Relaxed structures: Ga3PO7

Biaxial strain was applied to Ga3PO7 in the (0001) plane. Positive strain is tensile. The atoms and the rest of the lattice relaxed, so that the only stress is the imposed one.

Ga3PO7 (R3m), +1% biaxial strain in the (0001) plane, relaxed in PBE (VASP):
{"group": "R3m", "cell": {"a": 8.105, "c": 6.76}, "sites": [["Ga", "9b", 0.204, 0.408, 0.3782], ["O", "3a", 0, 0, 0.8903], ["O", "9b", 0.0813, 0.5407, 0.2746], ["O", "9b", 0.1053, 0.2106, 0.1852], ["P", "3a", 0, 0, 0.1269]]}

Ga3PO7 (R3m), +2% biaxial strain in the (0001) plane, relaxed in PBE (VASP):
{"group": "R3m", "cell": {"a": 8.185, "c": 6.704}, "sites": [["Ga", "9b", 0.2047, 0.4093, 0.3769], ["O", "3a", 0, 0, 0.8896], ["O", "9b", 0.0815, 0.5407, 0.2744], ["O", "9b", 0.1045, 0.209, 0.1865], ["P", "3a", 0, 0, 0.1285]]}

Ga3PO7 (R3m), +3% biaxial strain in the (0001) plane, relaxed in PBE (VASP):
{"group": "R3m", "cell": {"a": 8.265, "c": 6.65}, "sites": [["Ga", "9b", 0.2053, 0.4105, 0.3756], ["O", "3a", 0, 0, 0.8889], ["O", "9b", 0.0816, 0.5408, 0.2743], ["O", "9b", 0.1037, 0.2074, 0.1877], ["P", "3a", 0, 0, 0.13]]}

Ga3PO7 (R3m), +3% biaxial strain in the (0001) plane, other dimensions held, relaxed in PBE (VASP):
{"group": "R3m", "cell": {"a": 8.265, "c": 6.82}, "sites": [["Ga", "9b", 0.2043, 0.4085, 0.3757], ["O", "3a", 0, 0, 0.8927], ["O", "9b", 0.083, 0.5415, 0.2729], ["O", "9b", 0.1037, 0.2074, 0.1881], ["P", "3a", 0, 0, 0.1289]]}
